Relaxed structures: SrCa4Ag2

Films of SrCa4Ag2 were cut with (001) or (100) faces. Each has the bulk's composition, and bare surfaces. Indices refer to the conventional cell of the ordered crystal (P21/m). The in-plane lattice was held at the bulk's, and all atoms relaxed.

SrCa4Ag2 (P21/m), relaxed in r2SCAN+SOC:
{"group": "P2_1/m", "cell": {"a": 8.416, "b": 6.897, "c": 8.97, "beta": 112.15}, "sites": [["Ag", "2e", 0.0192, 0.75, 0.7285], ["Ag", "2e", 0.4142, 0.75, 0.3743], ["Ca", "2e", 0.3435, 0.25, 0.2656], ["Ca", "2e", 0.3914, 0.75, 0.0184], ["Ca", "4f", 0.2404, 0.0006, 0.5811], ["Sr", "2e", 0.0017, 0.25, 0.8477]]}

The (001) surface of SrCa4Ag2 (P21/m), 8.2 Å film, relaxed in r2SCAN:
14
Lattice="8.4237 0 0 0 6.9025 0 0 0 20.8598" pbc="T T F"
Ca 3.625 5.177 6.717
Sr 7.906 5.177 7.544
Ca 1.98 1.726 8.297
Ag 7.36 1.726 8.72
Ag 2.257 5.177 9.369
Ca 4.966 3.459 9.84
Ca 4.966 6.895 9.84
Ca 0.125 0.008 11.02
Ca 0.125 3.444 11.02
Ag 2.834 1.726 11.49
Ag 6.155 5.177 12.14
Ca 3.112 5.177 12.563
Sr 5.609 1.726 13.316
Ca 1.466 1.726 14.143

The (001) surface of SrCa4Ag2 (P21/m), 8.2 Å film, relaxed in PBEsol:
14
Lattice="8.3626 0 0 0 6.7376 0 0 0 20.8598" pbc="T T F"
Ca 3.619 5.053 6.768
Sr 7.863 5.053 7.602
Ca 1.978 1.684 8.352
Ag 7.318 1.684 8.714
Ag 2.247 5.053 9.389
Ca 4.944 3.375 9.84
Ca 4.944 6.732 9.84
Ca 0.11 0.006 11.02
Ca 0.11 3.363 11.02
Ag 2.807 1.684 11.471
Ag 6.099 5.053 12.146
Ca 3.076 5.053 12.508
Sr 5.554 1.684 13.258
Ca 1.435 1.684 14.092

The (001) surface of SrCa4Ag2 (P21/m), 8.2 Å film, relaxed in r2SCAN+SOC:
14
Lattice="8.4186 0 0 0 6.8972 0 0 0 20.8598" pbc="T T F"
Ca 3.625 5.173 6.717
Sr 7.901 5.173 7.543
Ca 1.979 1.724 8.298
Ag 7.353 1.724 8.718
Ag 2.256 5.173 9.368
Ca 4.962 3.456 9.842
Ca 4.962 6.889 9.842
Ca 0.126 0.008 11.018
Ca 0.126 3.441 11.018
Ag 2.832 1.724 11.492
Ag 6.154 5.173 12.142
Ca 3.11 5.173 12.562
Sr 5.605 1.724 13.317
Ca 1.464 1.724 14.143

The (100) surface of SrCa4Ag2 (P21/m), 7.7 Å film, relaxed in r2SCAN:
14
Lattice="6.9025 0 0 0 8.9633 0 0 0 19.4266" pbc="T T F"
Ag 1.726 3.776 6.759
Ca 5.177 4.495 6.87
Ca 1.726 6.87 6.902
Ca 0.025 1.341 7.875
Ca 3.426 1.341 7.875
Sr 5.177 7.117 9.647
Ag 1.726 8.286 9.654
Ag 5.177 3.233 9.773
Sr 1.726 4.403 9.779
Ca 3.477 1.215 11.551
Ca 6.877 1.215 11.551
Ca 5.177 4.65 12.525
Ca 1.726 7.025 12.557
Ag 5.177 7.743 12.668

The (100) surface of SrCa4Ag2 (P21/m), 7.7 Å film, relaxed in PBEsol:
14
Lattice="6.7376 0 0 0 8.7958 0 0 0 19.4266" pbc="T T F"
Ag 1.684 3.698 6.783
Ca 5.053 4.407 6.881
Ca 1.684 6.744 6.911
Ca 0.021 1.305 7.906
Ca 3.348 1.305 7.906
Sr 5.053 6.97 9.654
Ag 1.684 8.093 9.662
Ag 5.053 3.211 9.765
Sr 1.684 4.335 9.772
Ca 3.39 1.204 11.52
Ca 6.717 1.204 11.52
Ca 5.053 4.561 12.515
Ca 1.684 6.898 12.546
Ag 5.053 7.607 12.644

The (100) surface of SrCa4Ag2 (P21/m), 7.7 Å film, relaxed in r2SCAN+SOC:
14
Lattice="6.8972 0 0 0 8.9639 0 0 0 19.4266" pbc="T T F"
Ag 1.724 3.776 6.759
Ca 5.173 4.493 6.872
Ca 1.724 6.87 6.902
Ca 0.026 1.341 7.876
Ca 3.423 1.341 7.876
Sr 5.173 7.117 9.648
Ag 1.724 8.287 9.653
Ag 5.173 3.234 9.773
Sr 1.724 4.404 9.778
Ca 3.474 1.216 11.55
Ca 6.872 1.216 11.55
Ca 5.173 4.651 12.524
Ca 1.724 7.027 12.555
Ag 5.173 7.744 12.668
